Relaxed structures: MoRuRhPt

In MoRuRhPt, every Mo atom was replaced by V, Nb or W. Each began in the structure of MoRuRhPt, and the atoms and the lattice relaxed within its symmetry.

MoRuRhPt (Pmmm), relaxed in PBEsol (our DFT code):
{"group": "Pmmm", "cell": {"a": 3.765, "b": 3.823, "c": 3.929}, "sites": [["Mo", "1a", 0, 0, 0], ["Pt", "1g", 0, 0.5, 0.5], ["Rh", "1d", 0.5, 0, 0.5], ["Ru", "1f", 0.5, 0.5, 0]]}

MoRuRhPt (Pmmm), relaxed in SOGGA (VASP):
{"group": "Pmmm", "cell": {"a": 3.753, "b": 3.811, "c": 3.916}, "sites": [["Mo", "1a", 0, 0, 0], ["Pt", "1g", 0, 0.5, 0.5], ["Rh", "1d", 0.5, 0, 0.5], ["Ru", "1f", 0.5, 0.5, 0]]}

MoRuRhPt (Pmmm), relaxed in r2SCAN+SOC (our DFT code):
{"group": "Pmmm", "cell": {"a": 3.777, "b": 3.84, "c": 3.958}, "sites": [["Mo", "1a", 0, 0, 0], ["Pt", "1g", 0, 0.5, 0.5], ["Rh", "1d", 0.5, 0, 0.5], ["Ru", "1f", 0.5, 0.5, 0]]}

MoRuRhPt (Pmmm), relaxed in HSEsol (our DFT code):
{"group": "Pmmm", "cell": {"a": 3.719, "b": 3.791, "c": 3.925}, "sites": [["Mo", "1a", 0, 0, 0], ["Pt", "1g", 0, 0.5, 0.5], ["Rh", "1d", 0.5, 0, 0.5], ["Ru", "1f", 0.5, 0.5, 0]]}

MoRuRhPt (Pmmm), relaxed in HSE06 (our DFT code):
{"group": "Pmmm", "cell": {"a": 3.742, "b": 3.815, "c": 3.953}, "sites": [["Mo", "1a", 0, 0, 0], ["Pt", "1g", 0, 0.5, 0.5], ["Rh", "1d", 0.5, 0, 0.5], ["Ru", "1f", 0.5, 0.5, 0]]}

MoRuRhPt (Pmmm), relaxed in optB88-vdW (CP2K):
{"group": "Pmmm", "cell": {"a": 3.824, "b": 3.886, "c": 3.996}, "sites": [["Mo", "1a", 0, 0, 0], ["Pt", "1g", 0, 0.5, 0.5], ["Rh", "1d", 0.5, 0, 0.5], ["Ru", "1f", 0.5, 0.5, 0]]}

VRuRhPt (Pmmm), relaxed in r2SCAN+SOC (our DFT code):
{"group": "Pmmm", "cell": {"a": 3.749, "b": 3.779, "c": 3.88}, "sites": [["Pt", "1g", 0, 0.5, 0.5], ["Rh", "1d", 0.5, 0, 0.5], ["Ru", "1f", 0.5, 0.5, 0], ["V", "1a", 0, 0, 0]]}

VRuRhPt (Pmmm), relaxed in HSE06 (our DFT code):
{"group": "Pmmm", "cell": {"a": 3.721, "b": 3.755, "c": 3.873}, "sites": [["Pt", "1g", 0, 0.5, 0.5], ["Rh", "1d", 0.5, 0, 0.5], ["Ru", "1f", 0.5, 0.5, 0], ["V", "1a", 0, 0, 0]]}

VRuRhPt (Pmmm), relaxed in optB88-vdW (CP2K):
{"group": "Pmmm", "cell": {"a": 3.793, "b": 3.82, "c": 3.915}, "sites": [["Pt", "1g", 0, 0.5, 0.5], ["Rh", "1d", 0.5, 0, 0.5], ["Ru", "1f", 0.5, 0.5, 0], ["V", "1a", 0, 0, 0]]}

NbRuRhPt (Pmmm), relaxed in r2SCAN+SOC (our DFT code):
{"group": "Pmmm", "cell": {"a": 3.813, "b": 3.882, "c": 3.987}, "sites": [["Nb", "1a", 0, 0, 0], ["Pt", "1g", 0, 0.5, 0.5], ["Rh", "1d", 0.5, 0, 0.5], ["Ru", "1f", 0.5, 0.5, 0]]}

NbRuRhPt (Pmmm), relaxed in HSE06 (our DFT code):
{"group": "Pmmm", "cell": {"a": 3.789, "b": 3.862, "c": 3.973}, "sites": [["Nb", "1a", 0, 0, 0], ["Pt", "1g", 0, 0.5, 0.5], ["Rh", "1d", 0.5, 0, 0.5], ["Ru", "1f", 0.5, 0.5, 0]]}

NbRuRhPt (Pmmm), relaxed in optB88-vdW (CP2K):
{"group": "Pmmm", "cell": {"a": 3.858, "b": 3.924, "c": 4.025}, "sites": [["Nb", "1a", 0, 0, 0], ["Pt", "1g", 0, 0.5, 0.5], ["Rh", "1d", 0.5, 0, 0.5], ["Ru", "1f", 0.5, 0.5, 0]]}

WRuRhPt (Pmmm), relaxed in SOGGA (VASP):
{"group": "Pmmm", "cell": {"a": 3.757, "b": 3.823, "c": 3.927}, "sites": [["Pt", "1g", 0, 0.5, 0.5], ["Rh", "1d", 0.5, 0, 0.5], ["Ru", "1f", 0.5, 0.5, 0], ["W", "1a", 0, 0, 0]]}

WRuRhPt (Pmmm), relaxed in r2SCAN+SOC (our DFT code):
{"group": "Pmmm", "cell": {"a": 3.778, "b": 3.848, "c": 3.962}, "sites": [["Pt", "1g", 0, 0.5, 0.5], ["Rh", "1d", 0.5, 0, 0.5], ["Ru", "1f", 0.5, 0.5, 0], ["W", "1a", 0, 0, 0]]}

WRuRhPt (Pmmm), relaxed in HSEsol (our DFT code):
{"group": "Pmmm", "cell": {"a": 3.732, "b": 3.806, "c": 3.924}, "sites": [["Pt", "1g", 0, 0.5, 0.5], ["Rh", "1d", 0.5, 0, 0.5], ["Ru", "1f", 0.5, 0.5, 0], ["W", "1a", 0, 0, 0]]}

WRuRhPt (Pmmm), relaxed in HSE06 (our DFT code):
{"group": "Pmmm", "cell": {"a": 3.755, "b": 3.83, "c": 3.95}, "sites": [["Pt", "1g", 0, 0.5, 0.5], ["Rh", "1d", 0.5, 0, 0.5], ["Ru", "1f", 0.5, 0.5, 0], ["W", "1a", 0, 0, 0]]}

WRuRhPt (Pmmm), relaxed in optB88-vdW (CP2K):
{"group": "Pmmm", "cell": {"a": 3.82, "b": 3.887, "c": 3.995}, "sites": [["Pt", "1g", 0, 0.5, 0.5], ["Rh", "1d", 0.5, 0, 0.5], ["Ru", "1f", 0.5, 0.5, 0], ["W", "1a", 0, 0, 0]]}

NbRuRhPt (Pmmm), held on the lattice of MoRuRhPt, relaxed in r2SCAN (our DFT code):
{"group": "Pmmm", "cell": {"a": 3.776, "b": 3.841, "c": 3.959}, "sites": [["Nb", "1a", 0, 0, 0], ["Pt", "1g", 0, 0.5, 0.5], ["Rh", "1d", 0.5, 0, 0.5], ["Ru", "1f", 0.5, 0.5, 0]]}

NbRuRhPt (Pmmm), held on the lattice of MoRuRhPt, relaxed in PBEsol (our DFT code):
{"group": "Pmmm", "cell": {"a": 3.765, "b": 3.823, "c": 3.929}, "sites": [["Nb", "1a", 0, 0, 0], ["Pt", "1g", 0, 0.5, 0.5], ["Rh", "1d", 0.5, 0, 0.5], ["Ru", "1f", 0.5, 0.5, 0]]}

NbRuRhPt (Pmmm), held on the lattice of MoRuRhPt, relaxed in r2SCAN+SOC (our DFT code):
{"group": "Pmmm", "cell": {"a": 3.777, "b": 3.84, "c": 3.958}, "sites": [["Nb", "1a", 0, 0, 0], ["Pt", "1g", 0, 0.5, 0.5], ["Rh", "1d", 0.5, 0, 0.5], ["Ru", "1f", 0.5, 0.5, 0]]}

NbRuRhPt (Pmmm), held on the lattice of MoRuRhPt, relaxed in HSE06 (our DFT code):
{"group": "Pmmm", "cell": {"a": 3.743, "b": 3.815, "c": 3.953}, "sites": [["Nb", "1a", 0, 0, 0], ["Pt", "1g", 0, 0.5, 0.5], ["Rh", "1d", 0.5, 0, 0.5], ["Ru", "1f", 0.5, 0.5, 0]]}

NbRuRhPt (Pmmm), held on the lattice of MoRuRhPt, relaxed in optB88-vdW (CP2K):
{"group": "Pmmm", "cell": {"a": 3.824, "b": 3.886, "c": 3.996}, "sites": [["Nb", "1a", 0, 0, 0], ["Pt", "1g", 0, 0.5, 0.5], ["Rh", "1d", 0.5, 0, 0.5], ["Ru", "1f", 0.5, 0.5, 0]]}
